Relaxed structures: LiB2C4

One point defect at a time was put into LiB2C4: Li vacancy; B vacancy; C-on-B antisite. The perfect cell has 28 atoms. Its lattice was held, and the atoms relaxed.

A neutral Li vacancy in LiB2C4 (Cmmm), 28-atom cell, relaxed in PBE (VASP):
{"group": "Fmmm", "cell": {"a": 7.403, "b": 9.151, "c": 15.733}, "sites": [["B", "16k", 0.25, 0.0891, 0.25], ["B", "16o", 0.2489, 0.1601, 0.5], ["C", "32p", 0.2449, 0.0782, 0.4129], ["C", "32p", 0.2484, 0.1711, 0.3369], ["Li", "4b", 0, 0, 0.5], ["Li", "8c", 0, 0.25, 0.25]]}

A neutral B vacancy in LiB2C4 (Cmmm), 28-atom cell, relaxed in PBE (VASP):
27
Lattice="-4.5754 0 3.7014 4.5754 0 3.7014 0 7.8667 3.7014" pbc="T T T"
B -1.454 0 1.851
B 1.393 0 1.851
C -0.693 1.345 1.851
C 0.784 1.371 1.851
Li 4.378 0 3.611
Li 2.275 3.933 3.701
Li -0.197 0 3.792
B 1.483 0 5.552
C 0.704 1.35 5.552
C -0.676 1.488 5.552
C -3.003 2.595 5.552
C -1.568 2.568 5.552
C 1.592 2.571 5.552
C 3.039 2.556 5.552
B -3.737 3.943 5.552
B -0.784 3.942 5.552
B 0.838 3.923 5.552
B 3.792 3.925 5.552
C -2.983 5.295 5.552
C -1.536 5.31 5.552
C 1.573 5.272 5.552
C 3.008 5.299 5.552
C -0.693 6.522 5.552
C 0.784 6.495 5.552
Li 2.275 3.933 7.403
C -0.676 6.379 9.254
C 0.704 6.517 9.254

A neutral C-on-B antisite in LiB2C4 (Cmmm), 28-atom cell, relaxed in PBE (VASP):
28
Lattice="-4.5754 0 3.7014 4.5754 0 3.7014 0 7.8667 3.7014" pbc="T T T"
B -1.46 0 1.851
B 1.546 0 1.851
C -0.708 1.357 1.851
C 0.758 1.361 1.851
Li -0.021 0 3.699
Li 4.554 0 3.704
Li -2.285 3.933 3.701
C -1.46 0 5.552
B 1.471 0 5.552
C -0.76 1.305 5.552
C 0.71 1.333 5.552
C -1.571 2.543 5.552
C -3.01 2.568 5.552
C 1.548 2.552 5.552
C 3.012 2.564 5.552
B -3.761 3.946 5.552
B -0.823 3.915 5.552
B 0.814 3.921 5.552
B 3.753 3.952 5.552
C -3.027 5.315 5.552
C -1.563 5.303 5.552
C 1.565 5.298 5.552
C 3.004 5.324 5.552
C -0.708 6.509 5.552
C 0.758 6.506 5.552
Li -2.285 3.933 7.403
C 0.71 6.534 9.254
C -0.76 6.562 9.254
